Relaxed structures: In6GaAs7

In In6GaAs7, one In atom in 12 (site 1 of 3) was replaced by Hg or Pb. All runs used one cell of 28 atoms, in which the atoms and the lattice relaxed.

In6GaAs7 (I-4m2), relaxed in r2SCAN (our DFT code):
{"group": "I-4m2", "cell": {"a": 4.272, "c": 42.406}, "sites": [["As", "2a", 0, 0, 0], ["As", "4e", 0, 0, 0.1457], ["As", "4e", 0, 0, 0.2813], ["As", "4e", 0, 0, 0.4271], ["Ga", "2c", 0, 0.5, 0.25], ["In", "4f", 0, 0.5, 0.1093], ["In", "4f", 0, 0.5, 0.5364], ["In", "4f", 0, 0.5, 0.6821]]}

In6GaAs7 (I-4m2), relaxed in PBEsol (our DFT code):
{"group": "I-4m2", "cell": {"a": 4.26, "c": 42.243}, "sites": [["As", "2a", 0, 0, 0], ["As", "4e", 0, 0, 0.1457], ["As", "4e", 0, 0, 0.2813], ["As", "4e", 0, 0, 0.4271], ["Ga", "2c", 0, 0.5, 0.25], ["In", "4f", 0, 0.5, 0.1093], ["In", "4f", 0, 0.5, 0.5364], ["In", "4f", 0, 0.5, 0.6821]]}

In6GaAs7 (started in I-4m2), relaxed in SOGGA (VASP):
{"group": "F222", "cell": {"a": 6.005, "b": 6.006, "c": 42.111}, "sites": [["As", "4a", 0, 0, 0], ["As", "8g", 0, 0, 0.1457], ["As", "8g", 0, 0, 0.2812], ["As", "8g", 0, 0, 0.4271], ["Ga", "4c", 0.25, 0.25, 0.25], ["In", "8h", 0.25, 0.25, 0.1093], ["In", "8h", 0.25, 0.25, 0.5364], ["In", "8h", 0.25, 0.25, 0.6822]]}

In6GaAs7 (I-4m2), relaxed in HSE06 (our DFT code):
{"group": "I-4m2", "cell": {"a": 4.274, "c": 42.414}, "sites": [["As", "2a", 0, 0, 0], ["As", "4e", 0, 0, 0.1456], ["As", "4e", 0, 0, 0.2814], ["As", "4e", 0, 0, 0.4272], ["Ga", "2c", 0, 0.5, 0.25], ["In", "4f", 0, 0.5, 0.1092], ["In", "4f", 0, 0.5, 0.5364], ["In", "4f", 0, 0.5, 0.682]]}

Hg substituting for In (site 1 of 3) in In6GaAs7 (I-4m2), 1 in 12, relaxed in r2SCAN (our DFT code):
28
Lattice="-4.2575 4.2522 0 -4.2574 -4.2521 0 2.1287 2.1261 21.3454" pbc="T T T"
As -4.258 -4.248 0.01
As -4.257 -0.004 0.01
In -6.386 0 1.558
In -2.129 0 1.56
As -6.385 2.125 3.114
As -2.13 2.127 3.114
In -4.257 -2.126 4.665
In -4.257 2.126 4.667
As -4.252 0 6.219
As -0.005 0.001 6.219
In -6.386 0 7.763
In -2.129 0 7.783
As -6.386 2.117 9.33
As -2.129 2.135 9.33
Ga -4.257 2.126 10.675
Ga 0 2.126 10.675
As -4.257 0 11.996
As 0 0 11.996
Hg -2.129 4.252 13.544
In -2.129 0 13.577
As -6.386 2.115 15.128
As -2.129 2.138 15.128
In -4.257 2.126 16.672
In 0 2.126 16.672
As -4.264 0 18.247
As -4.251 4.252 18.247
In -2.129 0 19.788
In -2.129 4.252 19.803

Hg substituting for In (site 1 of 3) in In6GaAs7 (I-4m2), 1 in 12, relaxed in PBEsol (our DFT code):
28
Lattice="-4.2446 4.2396 0 -4.2438 -4.2388 0 2.1219 2.1194 21.253" pbc="T T T"
As -4.245 -4.235 0.007
As -4.243 -0.003 0.007
In -6.366 0.001 1.549
In -2.122 0 1.553
As -6.365 2.119 3.101
As -2.123 2.121 3.101
In -4.244 -2.119 4.645
In -4.244 2.12 4.648
As -4.239 0 6.194
As -0.005 0.001 6.194
In -6.366 0.001 7.732
In -2.122 0 7.752
As -6.366 2.112 9.294
As -2.122 2.128 9.294
Ga -4.244 2.12 10.635
Ga 0 2.12 10.634
As -4.25 0 11.956
As -4.238 4.24 11.956
In -2.122 0 13.521
Hg -2.122 4.239 13.484
As -6.367 2.099 15.052
As -2.122 2.141 15.052
In -4.244 2.12 16.594
In 0 2.12 16.595
As -4.25 0.001 18.163
As -4.239 4.239 18.163
In -2.122 0 19.699
In -2.122 4.239 19.713

Hg substituting for In (site 1 of 3) in In6GaAs7 (I-4m2), 1 in 12, relaxed in SOGGA (VASP):
28
Lattice="-4.2305 4.2255 0 -4.2287 -4.2238 0 2.1144 2.1119 21.1924" pbc="T T T"
As -4.23 -4.22 0.007
As -4.228 -0.003 0.007
In -6.344 0.001 1.544
In -2.115 0 1.549
As -6.344 2.112 3.092
As -2.116 2.115 3.092
In -4.229 -2.111 4.633
In -4.23 2.113 4.636
As -4.223 0 6.178
As -0.007 0.001 6.178
In -6.344 0.001 7.71
In -2.115 0 7.735
As -6.345 2.104 9.271
As -2.115 2.123 9.271
Ga -4.23 2.113 10.605
Ga 0 2.112 10.604
As -4.235 0.001 11.919
As -4.225 4.226 11.919
Hg -2.116 4.225 13.443
In -2.115 0 13.481
As -6.345 2.091 15.007
As -2.115 2.135 15.007
In -4.23 2.113 16.546
In 0 2.112 16.546
As -4.236 0.001 18.11
As -4.224 4.225 18.11
In -2.115 0 19.642
In -2.116 4.225 19.657

Hg substituting for In (site 1 of 3) in In6GaAs7 (I-4m2), 1 in 12, relaxed in HSE06 (our DFT code):
28
Lattice="-4.2588 4.2546 0 -4.2587 -4.2545 0 2.1293 2.1272 21.3509" pbc="T T T"
As -4.258 -0.003 0.011
As -0.001 0.003 0.011
In -6.388 0 1.558
In -2.129 0 1.561
As -6.387 2.126 3.112
As -2.13 2.128 3.112
In -4.259 -2.127 4.662
In -4.259 2.127 4.664
As -4.254 0 6.214
As -0.005 0 6.214
In -6.388 0 7.757
In -2.129 0 7.776
As -6.388 2.119 9.322
As -2.129 2.136 9.322
Ga -4.259 2.127 10.675
Ga 0 2.127 10.675
As -4.259 0 12.004
As 0.001 0 12.004
In -2.129 0 13.585
Hg -2.129 4.255 13.556
As -6.388 2.117 15.139
As -2.129 2.138 15.139
In -4.259 2.127 16.683
In 0 2.127 16.683
As -4.265 0 18.257
As -4.253 4.254 18.257
In -2.129 0 19.798
In -2.129 4.255 19.811

Pb substituting for In (site 1 of 3) in In6GaAs7 (I-4m2), 1 in 12, relaxed in r2SCAN (our DFT code):
28
Lattice="-4.2936 4.2944 0 -4.2936 -4.2944 0 2.1468 2.1472 21.3611" pbc="T T T"
As -4.296 -4.28 0.034
As -4.291 -0.014 0.034
In -6.44 0 1.571
In -2.147 0 1.578
As -6.436 2.144 3.112
As -2.151 2.151 3.112
In -4.294 -2.147 4.646
In -4.294 2.147 4.655
As -4.282 -0.002 6.19
As -0.012 0.002 6.19
In -6.44 0 7.704
In -2.147 0 7.746
As -6.44 2.128 9.277
As -2.147 2.166 9.277
Ga -4.294 -2.147 10.592
Ga -4.294 2.147 10.593
As -4.226 0 11.919
As -0.068 0 11.919
In -2.147 0 13.557
Pb -2.147 4.294 13.61
As -2.147 -2.039 15.235
As -2.146 2.039 15.235
In -4.294 2.147 16.777
In 0 2.147 16.779
As -4.318 0.001 18.316
As -4.269 4.294 18.316
In -2.147 0 19.832
In -2.147 4.294 19.887

Pb substituting for In (site 1 of 3) in In6GaAs7 (I-4m2), 1 in 12, relaxed in PBEsol (our DFT code):
28
Lattice="-4.2822 4.2835 0 -4.2819 -4.2832 0 2.141 2.1416 21.2432" pbc="T T T"
As -4.284 -4.272 0.029
As -4.28 -0.011 0.029
In -6.423 0 1.562
In -2.141 0 1.57
As -6.419 2.138 3.096
As -2.146 2.145 3.096
In -4.282 -2.142 4.625
In -4.282 2.142 4.635
As -4.273 -0.003 6.164
As -0.009 0.003 6.164
In -6.423 0 7.676
In -2.141 0 7.706
As -6.421 2.13 9.239
As -2.144 2.154 9.239
Ga -4.282 -2.142 10.539
Ga -4.282 2.142 10.54
As -4.223 0.002 11.862
As -0.059 -0.002 11.862
In -2.141 0 13.479
Pb -2.141 4.283 13.524
As -2.142 -2.048 15.133
As -2.14 2.048 15.133
In -4.282 2.142 16.676
In 0 2.142 16.68
As -4.3 0.002 18.206
As -4.264 4.282 18.206
In -2.141 0 19.725
In -2.141 4.283 19.767

Pb substituting for In (site 1 of 3) in In6GaAs7 (I-4m2), 1 in 12, relaxed in SOGGA (VASP):
28
Lattice="-4.2669 4.2709 0 -4.266 -4.27 0 2.133 2.135 21.1644" pbc="T T T"
As -4.27 -4.254 0.028
As -4.263 -0.015 0.028
In -6.4 0.001 1.554
In -2.133 0 1.567
As -6.394 2.131 3.086
As -2.14 2.14 3.086
In -4.266 -2.135 4.608
In -4.267 2.136 4.623
As -4.257 -0.004 6.144
As -0.01 0.005 6.144
In -6.4 0.001 7.65
In -2.133 0 7.684
As -6.396 2.123 9.209
As -2.137 2.148 9.209
Ga -4.266 -2.135 10.503
Ga -4.267 2.136 10.505
As -4.205 0.002 11.812
As -0.062 -0.002 11.812
In -2.133 0 13.421
Pb -2.134 4.271 13.475
As -2.135 -2.033 15.075
As -2.131 2.034 15.075
In -4.267 2.136 16.609
In 0 2.135 16.616
As -4.289 0.003 18.135
As -4.244 4.268 18.135
In -2.133 0 19.643
In -2.134 4.271 19.7

Pb substituting for In (site 1 of 3) in In6GaAs7 (I-4m2), 1 in 12, relaxed in HSE06 (our DFT code):
28
Lattice="-4.2952 4.2965 0 -4.2953 -4.2966 0 2.1477 2.1483 21.3606" pbc="T T T"
As -4.297 -4.283 0.033
As -4.293 -0.013 0.033
In -6.443 0 1.569
In -2.148 0 1.576
As -6.439 2.145 3.11
As -2.151 2.151 3.11
In -4.295 -2.148 4.643
In -4.295 2.148 4.651
As -4.284 -0.002 6.185
As -0.011 0.002 6.185
In -6.443 0 7.7
In -2.148 0 7.741
As -6.442 2.13 9.271
As -2.148 2.166 9.271
Ga -4.295 -2.148 10.594
Ga -4.295 2.148 10.595
As -4.231 0 11.932
As -0.064 0 11.932
In -2.148 0 13.566
Pb -2.148 4.296 13.614
As -2.148 -2.047 15.235
As -2.147 2.047 15.235
In -4.295 2.148 16.778
In 0 2.148 16.78
As -4.318 0 18.316
As -4.272 4.296 18.316
In -2.148 0 19.833
In -2.148 4.296 19.884
